Computed properties of In2GaFeS6 (P-6m2)

In2GaFeS6 was modelled from In2GaAlS6 (P-6m2; itself made from InGaO3 by substitution) by replacing Al by Fe.

PBEsol: plane-wave DFT (VASP), gave the structure
PET-OMat-S: machine-learned potential, relaxed for itself
rSCAN: meta-GGA DFT (VASP), at the PBEsol geometry

Computing times, on virtual CPUs of a shared server
Method | k-points | Work | Runs | Total CPU time
PBEsol (VASP) | 10×10×2 | 4 cells of 10 atoms, relaxed | 37 | 68 min
rSCAN (VASP) | 10×10×2 | 4 cells of 10 atoms, fixed geometry | 5 | 2.1 h
PET-OMat-S | n/a | 4 cells of 10 atoms, relaxed, with phonons and elastic constants | 104 | 0.5 min
This crystal was computed as one of a series. A total includes any relaxation, mostly from another method's geometry, and further runs for band edges, spin states, other properties or references, whose cells and meshes can differ.

A machine-learned potential finds that this structure, once disturbed, distorts and gains at least 48 meV per atom. The density of states is a broadened average over interpolated bands, and can be 20% or more from the value at the Fermi level itself. The formation energy's elemental references include the S8 molecule. The spins were started parallel, and another order may lie lower.

Formation energy (eV/atom): PBEsol gives −0.452, PET-OMat-S gives −0.405
Spin moment per atom (μB): PBEsol gives 0.26, rSCAN gives 0.38
Volume per atom (Å³): PBEsol gives 19.80, PET-OMat-S gives 20.82
Bulk modulus (GPa): PET-OMat-S gives 64
Density of states at E_F (states/eV per atom): PBEsol gives 0.36, rSCAN gives 0.28

It has no band gap in PBEsol, and the states at the Fermi level are mainly Fe d.

At 0 K, PET-OMat-S finds it unstable, with imaginary vibration at the zone centre (down to 143i cm⁻¹).

The crystal is hexagonal (P-6m2). Its primitive cell in fractional coordinates:
a, b, c = 3.891, 3.891, 15.102 Å; α, β, γ = 90°, 90°, 120°
Fe 0.3333 0.6667 0
S 0.3333 0.6667 0.1509
S 0.6667 0.3333 0.6672
S 0.6667 0.3333 0.3328
S 0.3333 0.6667 0.8491
S 0 0 0
S 0 0 0.5
Ga 0.6667 0.3333 0.5
In 0 0 0.2418
In 0 0 0.7582